Crystal record: CuAu2BiSe4 (I-42m)

CuAu2BiSe4 was modelled from Cu3BiSe4 (I-42m) by replacing 66.7% of the Cu by Au in an ordered pattern.

How was it computed?
The DFT code relaxed the cell in r2SCAN, with the DFT code's soft PAW datasets, plane waves to 500 eV, Gaussian smearing of 0.1 eV. A copy was also relaxed with the hybrid HSE06, PBEsol and the machine-learned potential SevenNet-0.

Computing times, on virtual CPUs of a shared Intel Xeon server
Method | k-points | One run
r2SCAN | 8×8×8 | 2.7 min on 2 CPUs
PBEsol | 8×8×8 | 4 min on 1 CPU
HSE06 | 7×7×7 | 2.8 min on 12 CPUs
SevenNet-0 | n/a | under 1 s on 1 CPU
One run is the wall time to compute the 8-atom cell from scratch, at fixed geometry with those k-points, plus any analysis of its bands, orbitals and charges, which differs between methods.

HSE06 tends to make a metal's bands too wide and its moments too large, so a GGA is often nearer to measurement. The density of states is a broadened average over interpolated bands, and can be 20% or more from the value at the Fermi level itself.

Where are the atoms?
{"space_group": "I-42m (No. 121)", "abc_angstrom": [5.964, 5.964, 11.754], "angles": [90, 90, 90], "sites": [["Cu", "2b", 0, 0, 0.5], ["Au", "4d", 0, 0.5, 0.25], ["Se", "8i", 0.2795, 0.2795, 0.1268], ["Bi", "2a", 0, 0, 0]]}

What does the calculation predict?
Formation energy (eV/atom): r2SCAN gives −0.065, HSE06 gives −0.047, PBEsol gives −0.019, SevenNet-0 gives −0.148
Volume per atom (Å³): r2SCAN gives 26.13, HSE06 gives 26.19, PBEsol gives 25.47, SevenNet-0 gives 26.78
Bulk modulus (GPa): PBEsol gives 67
Density of states within 0.4 eV of E_F (states/eV per atom): r2SCAN gives 0.59, HSE06 gives 0.45, PBEsol gives 0.58
Shear modulus (GPa): PBEsol gives 10
Debye temperature from elasticity (K): PBEsol gives 128

It has no band gap in r2SCAN, and the states at the Fermi level are mainly Se p. It has none in HSE06 either.

What is known of its stability?
At 0 K, r2SCAN finds no imaginary vibration at the zone centre, though SevenNet-0 finds a vibration that is very soft or unstable.